Crystal record: CsKZnSn (Ama2)

The starting structure is a calculated one from the Open Quantum Materials Database.

Structure relaxed by r2SCAN in our DFT code. Also run on that structure: the hybrid HSE06 (our DFT code) and the hybrid HSE03+SOC (our DFT code). Relaxed separately: PBEsol (our DFT code).

Computing times, on virtual CPUs of a shared AMD EPYC server
Method | k-points | One run
r2SCAN (our DFT code) | 4×4×4 | 57 s on 1 CPU
r2SCAN (VASP) | 4×4×4 | not given
PBEsol (our DFT code) | 4×4×4 | 34 s on 1 CPU
r2SCAN+SOC (our DFT code) | 4×4×4 | 3.7 min on 2 CPUs
HSE06 (our DFT code) | 3×3×3 | 50 s on 2 CPUs
HSE03+SOC (our DFT code) | 3×3×3 | 2.5 min on 4 CPUs
One run is the wall time to compute the 8-atom cell from scratch, at fixed geometry with those k-points, plus any analysis of its bands, orbitals and charges, which differs between methods. Semilocal runs correct the energies, forces and stresses of HSE06 (our DFT code) and HSE03+SOC (our DFT code) for a coarse k-mesh, and a single run's time leaves them out.

HSE03 is the screened hybrid HSE with about the range that was first printed for it, which is shorter than HSE06's. The HSE06 k-mesh is coarse, which can put its gap about 0.1 eV off.

data_CsKZnSn
_symmetry_space_group_name_H-M 'Ama2'
_symmetry_Int_Tables_number 40
_cell_length_a 6.804
_cell_length_b 8.243
_cell_length_c 11.481
_cell_angle_alpha 90
_cell_angle_beta 90
_cell_angle_gamma 90
loop_
_atom_site_label
_atom_site_fract_x
_atom_site_fract_y
_atom_site_fract_z
K1 0.25 0.3477 0.1678
Zn1 0 0 0.3217
Sn1 0.75 0.2347 0.3388
Cs1 0.25 0.3413 0.4991

At 0 K, PBEsol finds no imaginary vibration at the zone centre.

Property | Method and value
Band gap (eV) | r2SCAN gives 0.81, HSE06 gives 0.98, PBEsol gives 0.60, HSE03+SOC gives 0.87
Formation energy (eV/atom) | r2SCAN gives −0.236, PBEsol gives −0.158
Volume per atom (Å³) | r2SCAN gives 40.25, PBEsol gives 38.40
Bulk modulus (GPa) | PBEsol gives 14
Harmonic-mean electron mass (m_e) | r2SCAN gives 0.769, HSE06 gives 0.628, PBEsol gives 0.670, HSE03+SOC gives 0.640
Harmonic-mean hole mass (m_e) | r2SCAN gives 1.47, HSE06 gives 1.30, PBEsol gives 1.54, HSE03+SOC gives 1.39
Shear modulus (GPa) | PBEsol gives 5

In r2SCAN the gap is indirect; the valence edge is mainly Sn p. All-electron LDA in the program FLEUR disagrees on the harmonic-mean electron mass, giving 0.214 m_e.